Relaxed structures: YbAu2

Films of YbAu2 with (110) faces were cut to different thicknesses. Each has the bulk's composition, and bare surfaces. The in-plane lattice was held at the bulk's, and all atoms relaxed.

The (110) surface of YbAu2 (I4/mmm), 5.2 Å film, relaxed in r2SCAN (doubtful):
6
Lattice="5.2352 -0.0195 0 -2.6178 4.5535 0 0 0 15.587" pbc="T T F"
Yb -1.309 2.277 6.387
Au 1.26 0.724 6.573
Au 1.357 3.81 6.573
Au 2.666 1.533 9.014
Au -0.049 3.001 9.014
Yb 0 0 9.2

The (110) surface of YbAu2 (I4/mmm), 5.2 Å film, relaxed in PBEsol:
6
Lattice="5.1902 -0.0002 0 -2.5788 4.4856 0 0 0 15.587" pbc="T T F"
Yb -1.289 2.243 6.353
Au 1.245 0.716 6.63
Au 1.366 3.769 6.63
Au 2.655 1.527 8.957
Au -0.044 2.959 8.957
Yb 0 0 9.234

The (110) surface of YbAu2 (I4/mmm), 7.8 Å film, relaxed in r2SCAN (doubtful):
9
Lattice="5.2352 -0.0195 0 -2.6178 4.5535 0 0 0 18.1739" pbc="T T F"
Yb -1.309 2.277 6.419
Au 1.291 0.742 6.521
Au 1.326 3.792 6.521
Yb 0 0 9.087
Au 2.669 1.535 9.087
Au -0.052 2.999 9.087
Au 1.291 0.742 11.653
Au 1.326 3.792 11.653
Yb -1.309 2.277 11.755

The (110) surface of YbAu2 (I4/mmm), 7.8 Å film, relaxed in PBEsol:
9
Lattice="5.1902 -0.0002 0 -2.5788 4.4856 0 0 0 18.1739" pbc="T T F"
Yb -1.289 2.243 6.434
Au 1.295 0.744 6.593
Au 1.316 3.741 6.593
Yb 0 0 9.087
Au 2.652 1.525 9.087
Au -0.04 2.961 9.087
Au 1.295 0.744 11.581
Au 1.316 3.741 11.581
Yb -1.289 2.243 11.74

The (110) surface of YbAu2 (I4/mmm), 10.3 Å film, relaxed in r2SCAN (doubtful):
12
Lattice="5.2352 -0.0195 0 -2.6178 4.5535 0 0 0 20.7609" pbc="T T F"
Yb -1.309 2.277 6.394
Au 1.289 0.741 6.506
Au 1.328 3.793 6.506
Yb 0 0 9.084
Au 2.649 1.523 9.06
Au -0.031 3.011 9.06
Au 1.278 0.734 11.701
Yb -1.309 2.277 11.677
Au 1.34 3.799 11.701
Au 2.637 1.516 14.255
Au -0.019 3.018 14.255
Yb 0 0 14.367

The (110) surface of YbAu2 (I4/mmm), 10.3 Å film, relaxed in PBEsol:
12
Lattice="5.1902 -0.0002 0 -2.5788 4.4856 0 0 0 20.7609" pbc="T T F"
Yb -1.289 2.243 6.426
Au 1.288 0.741 6.591
Au 1.323 3.745 6.591
Yb 0 0 9.113
Au 2.624 1.509 9.074
Au -0.013 2.977 9.074
Yb -1.289 2.243 11.648
Au 1.277 0.734 11.687
Au 1.335 3.751 11.687
Au 2.613 1.502 14.17
Au -0.001 2.983 14.17
Yb 0 0 14.335

The (110) surface of YbAu2 (I4/mmm), 12.9 Å film, relaxed in r2SCAN (doubtful):
15
Lattice="5.2352 -0.0195 0 -2.6178 4.5535 0 0 0 23.3478" pbc="T T F"
Yb -1.309 2.277 6.379
Au 1.288 0.74 6.492
Au 1.329 3.794 6.492
Au 2.649 1.523 9.038
Au -0.032 3.011 9.038
Yb 0 0 9.067
Au 1.302 0.749 11.674
Yb -1.309 2.277 11.674
Au 1.315 3.785 11.674
Yb 0 0 14.28
Au 2.649 1.523 14.31
Au -0.032 3.011 14.31
Au 1.288 0.74 16.856
Au 1.329 3.794 16.856
Yb -1.309 2.277 16.969

The (110) surface of YbAu2 (I4/mmm), 12.9 Å film, relaxed in PBEsol:
15
Lattice="5.1902 -0.0002 0 -2.5788 4.4856 0 0 0 23.3478" pbc="T T F"
Yb -1.289 2.243 6.427
Au 1.287 0.74 6.597
Au 1.325 3.746 6.597
Yb 0 0 9.118
Au 2.627 1.51 9.072
Au -0.015 2.975 9.072
Au 1.311 0.754 11.674
Yb -1.289 2.243 11.674
Au 1.3 3.732 11.674
Yb 0 0 14.23
Au 2.627 1.51 14.276
Au -0.015 2.975 14.276
Au 1.287 0.74 16.751
Au 1.325 3.746 16.751
Yb -1.289 2.243 16.921
